Relaxed structures: Mg2CoZn3

One point defect at a time was put into Mg2CoZn3: Mg vacancy; Co vacancy; Mg-on-Zn antisite. The perfect cell has 24 atoms. Its lattice was held, and the atoms relaxed.

Mg2CoZn3 (R-3m), relaxed in BEEF-vdW (VASP):
{"group": "R-3m", "cell": {"a": 5.117, "c": 12.429}, "sites": [["Co", "3a", 0, 0, 0], ["Mg", "6c", 0, 0, 0.3693], ["Zn", "9d", 0, 0.5, 0.5]]}

A neutral Mg vacancy in Mg2CoZn3 (R-3m), 24-atom cell, relaxed in r2SCAN (VASP):
{"group": "R3m", "cell": {"a": 10.042, "c": 12.222}, "sites": [["Co", "3a", 0, 0, 0.0023], ["Co", "9b", 0.173, 0.3461, 0.3319], ["Mg", "3a", 0, 0, 0.6254], ["Mg", "9b", 0.1669, 0.3338, 0.7022], ["Mg", "9b", 0.1746, 0.3493, 0.9669], ["Zn", "9b", 0.0837, 0.1673, 0.1687], ["Zn", "9b", 0.1654, 0.0827, 0.8357], ["Zn", "18c", 0.0016, 0.2517, 0.4977]]}

A neutral Mg vacancy in Mg2CoZn3 (R-3m), 24-atom cell, relaxed in PBEsol (VASP):
{"group": "R3m", "cell": {"a": 10.019, "c": 12.179}, "sites": [["Co", "3a", 0, 0, 0.0032], ["Co", "9b", 0.1732, 0.3464, 0.3317], ["Mg", "3a", 0, 0, 0.6244], ["Mg", "9b", 0.1667, 0.3335, 0.7025], ["Mg", "9b", 0.1748, 0.3496, 0.9665], ["Zn", "9b", 0.0836, 0.1672, 0.1699], ["Zn", "9b", 0.1654, 0.0827, 0.8363], ["Zn", "18c", 0.0016, 0.2514, 0.497]]}

A neutral Mg vacancy in Mg2CoZn3 (R-3m), 24-atom cell, relaxed in BEEF-vdW (VASP):
{"group": "R3m", "cell": {"a": 10.233, "c": 12.429}, "sites": [["Co", "3a", 0, 0, 0.0046], ["Co", "9b", 0.1744, 0.3488, 0.3312], ["Mg", "3a", 0, 0, 0.6268], ["Mg", "9b", 0.0008, 0.5004, 0.3691], ["Mg", "9b", 0.1722, 0.3445, 0.9658], ["Zn", "9b", 0.0836, 0.1672, 0.172], ["Zn", "9b", 0.1656, 0.0828, 0.8376], ["Zn", "18c", 0.0015, 0.2508, 0.4953]]}

A neutral Co vacancy in Mg2CoZn3 (R-3m), 24-atom cell, spin-polarized, relaxed in r2SCAN (VASP):
{"group": "R-3m", "cell": {"a": 10.042, "c": 12.222}, "sites": [["Co", "9e", 0, 0.5, 0], ["Mg", "6c", 0, 0, 0.3729], ["Mg", "18h", 0.0082, 0.5041, 0.3727], ["Zn", "18g", 0, 0.2519, 0.5], ["Zn", "18h", 0.0821, 0.1643, 0.1671]]}

A neutral Co vacancy in Mg2CoZn3 (R-3m), 24-atom cell, spin-polarized, relaxed in PBEsol (VASP):
{"group": "R-3m", "cell": {"a": 10.019, "c": 12.179}, "sites": [["Co", "9e", 0, 0.5, 0], ["Mg", "6c", 0, 0, 0.3722], ["Mg", "18h", 0.009, 0.5045, 0.372], ["Zn", "18g", 0, 0.2521, 0.5], ["Zn", "18h", 0.0822, 0.1643, 0.1677]]}

A neutral Co vacancy in Mg2CoZn3 (R-3m), 24-atom cell, spin-polarized, relaxed in BEEF-vdW (VASP) (doubtful):
{"group": "R-3m", "cell": {"a": 10.233, "c": 12.429}, "sites": [["Co", "9e", 0, 0.5, 0], ["Mg", "6c", 0, 0, 0.3715], ["Mg", "18h", 0.0098, 0.5049, 0.372], ["Zn", "18g", 0, 0.2524, 0.5], ["Zn", "18h", 0.0821, 0.1641, 0.1654]]}

A neutral Mg-on-Zn antisite in Mg2CoZn3 (R-3m), 24-atom cell, relaxed in r2SCAN (VASP):
{"group": "C2/m", "cell": {"a": 10.0, "b": 10.042, "c": 7.086, "beta": 90.34}, "sites": [["Co", "4h", 0, 0.25, 0.5], ["Co", "4i", 0.2453, 0.5, 0.0043], ["Mg", "2a", 0, 0, 0], ["Mg", "4i", 0.118, 0.5, 0.3709], ["Mg", "4i", 0.1211, 0, 0.3747], ["Mg", "8j", 0.1318, 0.2532, 0.1316], ["Zn", "2b", 0, 0.5, 0], ["Zn", "4f", 0.25, 0.25, 0.5], ["Zn", "8j", 0.1249, 0.375, 0.7506], ["Zn", "8j", 0.1278, 0.1254, 0.7458]]}

A neutral Mg-on-Zn antisite in Mg2CoZn3 (R-3m), 24-atom cell, relaxed in PBEsol (VASP):
{"group": "C2/m", "cell": {"a": 9.969, "b": 10.019, "c": 7.067, "beta": 90.41}, "sites": [["Co", "4h", 0, 0.2498, 0.5], ["Co", "4i", 0.245, 0.5, 0.0045], ["Mg", "2a", 0, 0, 0], ["Mg", "4i", 0.1179, 0.5, 0.3713], ["Mg", "4i", 0.1212, 0, 0.3749], ["Mg", "8j", 0.1316, 0.2533, 0.1315], ["Zn", "2b", 0, 0.5, 0], ["Zn", "4f", 0.25, 0.25, 0.5], ["Zn", "8j", 0.1249, 0.3749, 0.7508], ["Zn", "8j", 0.1287, 0.1252, 0.7455]]}

A neutral Mg-on-Zn antisite in Mg2CoZn3 (R-3m), 24-atom cell, relaxed in BEEF-vdW (VASP):
{"group": "C2/m", "cell": {"a": 10.177, "b": 10.233, "c": 7.216, "beta": 90.45}, "sites": [["Co", "4h", 0, 0.25, 0.5], ["Co", "4i", 0.2455, 0.5, 0.0036], ["Mg", "2a", 0, 0, 0], ["Mg", "4i", 0.1181, 0.5, 0.3707], ["Mg", "4i", 0.1208, 0, 0.374], ["Mg", "8j", 0.1315, 0.2524, 0.1314], ["Zn", "2b", 0, 0.5, 0], ["Zn", "4f", 0.25, 0.25, 0.5], ["Zn", "8j", 0.1248, 0.3748, 0.7508], ["Zn", "8j", 0.1284, 0.1251, 0.7461]]}
